Relaxed structures: Ge3Si7

In Ge3Si7, one Ge atom in 9 (site 1 of 3) was replaced by Ga, Sn or Sb. All runs used one cell of 30 atoms, in which the atoms and the lattice relaxed.

Ge3Si7 (Cm), relaxed in PBEsol (GPAW):
{"group": "Cm", "cell": {"a": 6.749, "b": 3.897, "c": 16.053, "beta": 98.05}, "sites": [["Ge", "2a", 0.1006, 0, 0.3017], ["Ge", "2a", 0.2989, 0, 0.8968], ["Ge", "2a", 0.3505, 0, 0.0515], ["Si", "2a", 0.0004, 0.5, 0.5011], ["Si", "2a", 0.0498, 0.5, 0.6495], ["Si", "2a", 0.1511, 0, 0.4533], ["Si", "2a", 0.2009, 0.5, 0.1027], ["Si", "2a", 0.2501, 0.5, 0.2502], ["Si", "2a", 0.3992, 0.5, 0.6976], ["Si", "2a", 0.4485, 0.5, 0.8456]]}

Ga substituting for Ge (site 1 of 3) in Ge3Si7 (Cm), 1 in 9, relaxed in PBEsol (GPAW):
30
Lattice="-5.843 3.3716 0.0004 5.8447 3.3744 -0.0007 -1.9467 -1.124 -15.9283" pbc="T T T"
Ge -1.947 1.124 -15.117
Ge 1.948 1.125 -15.121
Ge 0.001 4.498 -15.117
Si 0.009 0.005 -14.286
Si -1.954 3.377 -14.286
Si 1.95 3.365 -14.287
Si -0.005 -0.003 -11.941
Si -1.94 3.368 -11.941
Si 1.948 3.382 -11.942
Ge 0.005 2.247 -11.113
Ge 3.893 2.248 -11.12
Ge -3.895 2.253 -11.113
Si 0.003 2.248 -8.701
Si 3.895 2.249 -8.712
Si -3.894 2.25 -8.701
Si -1.947 1.121 -7.946
Si 1.953 1.127 -7.941
Si -0.001 4.5 -7.947
Si -1.946 1.117 -5.585
Si 1.956 1.129 -5.582
Si -0.004 4.502 -5.586
Si 0.012 0.007 -4.815
Si -1.945 3.361 -4.816
Si 1.94 3.381 -4.816
Si -0.002 -0.001 -2.465
Si -1.949 3.371 -2.465
Si 1.947 3.373 -2.465
Ge -3.893 2.249 -1.658
Ge 0.002 2.25 -1.659
Ga 3.899 2.251 -1.633

Sn substituting for Ge (site 1 of 3) in Ge3Si7 (Cm), 1 in 9, relaxed in PBEsol (GPAW):
30
Lattice="-5.8747 3.3919 0.0002 5.8746 3.3917 -0.0004 -1.9574 -1.1301 -15.9746" pbc="T T T"
Ge -1.957 1.13 -15.147
Ge 0 4.524 -15.147
Ge 1.96 1.132 -15.017
Si -0.014 -0.008 -14.3
Si -1.941 3.382 -14.301
Si 1.958 3.412 -14.301
Si -0.01 -0.006 -11.955
Si -1.946 3.383 -11.955
Si 1.957 3.407 -11.955
Ge 3.909 2.257 -11.154
Ge -3.916 2.27 -11.14
Ge 0.008 2.257 -11.14
Si -3.916 2.266 -8.727
Si 0.004 2.259 -8.728
Si 3.913 2.259 -8.747
Si -1.958 1.123 -7.985
Si 1.965 1.135 -7.974
Si -0.006 4.526 -7.985
Si -1.958 1.122 -5.624
Si 1.967 1.135 -5.617
Si -0.008 4.527 -5.624
Si 0.015 0.009 -4.865
Si -1.957 3.374 -4.864
Si 1.943 3.402 -4.864
Si 0.098 0.056 -2.517
Si -1.958 3.278 -2.516
Si 1.86 3.449 -2.516
Ge -3.917 2.262 -1.649
Ge 0 2.26 -1.649
Sn 3.916 2.261 -1.638

Sb substituting for Ge (site 1 of 3) in Ge3Si7 (Cm), 1 in 9, relaxed in PBEsol (GPAW):
30
Lattice="-5.8638 3.3924 0.0206 5.8579 3.382 -0.0413 -1.8682 -1.0786 -15.9667" pbc="T T T"
Ge 0.048 4.547 -15.155
Ge -1.902 1.16 -15.134
Ge 2.002 1.156 -14.982
Si 0.024 0.014 -14.287
Si -1.873 3.403 -14.289
Si 2.004 3.451 -14.31
Si 2.007 3.427 -11.967
Si 0.052 0.03 -11.946
Si -1.893 3.418 -11.946
Ge 3.961 2.287 -11.167
Ge -3.85 2.301 -11.12
Ge 0.062 2.29 -11.14
Si 3.948 2.279 -8.757
Si -3.865 2.289 -8.707
Si 0.044 2.283 -8.727
Si -1.908 1.154 -7.983
Si 2.003 1.156 -7.998
Si 0.04 4.544 -8.004
Si -1.919 1.149 -5.626
Si 1.992 1.15 -5.643
Si 0.03 4.538 -5.647
Si 0.042 0.024 -4.908
Si -1.919 3.405 -4.901
Si 1.983 3.41 -4.922
Si 0.145 0.084 -2.572
Si -1.931 3.271 -2.56
Si 1.862 3.467 -2.581
Sb 3.939 2.274 -1.666
Ge -3.882 2.279 -1.616
Ge 0.027 2.273 -1.637
